Crystal record: ZrV3C4 (Pmm2)

This crystal was built from TiSi3C4 (Pmm2; itself made from SiC by substitution) by replacing Si by V, then replacing Ti by Zr.

The geometry is from r2SCAN (our DFT code, 500 eV cutoff) under symmetry constraints. Values from the hybrid HSE06 (our DFT code), PBEsol (our DFT code) and the machine-learned potential PET-OMat-S follow a separate relaxation.

Computing times, on virtual CPUs of a shared AMD EPYC server
Method | k-points | One run
r2SCAN (our DFT code) | 11×6×8 | 74 s on 1 CPU
PBEsol (our DFT code) | 11×6×8 | 42 s on 1 CPU
v2-sregTM (VASP) | 11×6×8 | not given
r2SCAN+rVV10 (VASP) | 11×6×8 | not given
HSE06 (our DFT code) | 9×5×7 | 74 s on 4 CPUs
PET-OMat-S | n/a | under 1 s on 1 CPU
One run is the wall time to compute the 8-atom cell from scratch, at fixed geometry with those k-points, plus any analysis of its bands, orbitals and charges, which differs between methods.

The formation energy's elemental references include diamond-cubic C. HSE06 tends to make a metal's bands too wide and its moments too large, so a GGA is often nearer to measurement. The density of states is a broadened average over interpolated bands, and can be 20% or more from the value at the Fermi level itself.

The crystal is orthorhombic (Pmm2). Its primitive cell in extended XYZ format, in Å:
8
Lattice="3.2828 0 0 0 6.6184 0 0 0 4.5725" pbc="T T T"
C 0 4.8 4.485
C 1.641 3.309 2.198
C 0 1.818 4.485
C 1.641 0 2.59
V 1.641 4.864 3.42
V 0 3.309 1.116
V 1.641 1.754 3.42
Zr 0 0 1.15

Property | r2SCAN | HSE06 | PBEsol | PET-OMat-S
Formation energy (eV/atom) | −0.129 | −0.066 | 0.055 | 0.009
Volume per atom (Å³) | 12.42 | 12.19 | 12.17 | 12.45
Bulk modulus (GPa) | n/a | n/a | 201 | 151
Density of states at E_F (states/eV per atom) | 0.50 | 0.34 | 0.55 | n/a
Shear modulus (GPa) | n/a | n/a | 57 | 32
Debye temperature from elasticity (K) | n/a | n/a | 494 | 373
Highest phonon at Γ (cm⁻¹) | 716 | 736 | 717 | 682

It has no band gap in r2SCAN, and the states at the Fermi level are mainly V d. It has none in HSE06 either. The tight-binding model GFN1-xTB has no result, as it relaxes the crystal to another structure.

At 0 K, r2SCAN finds no imaginary vibration at the zone centre.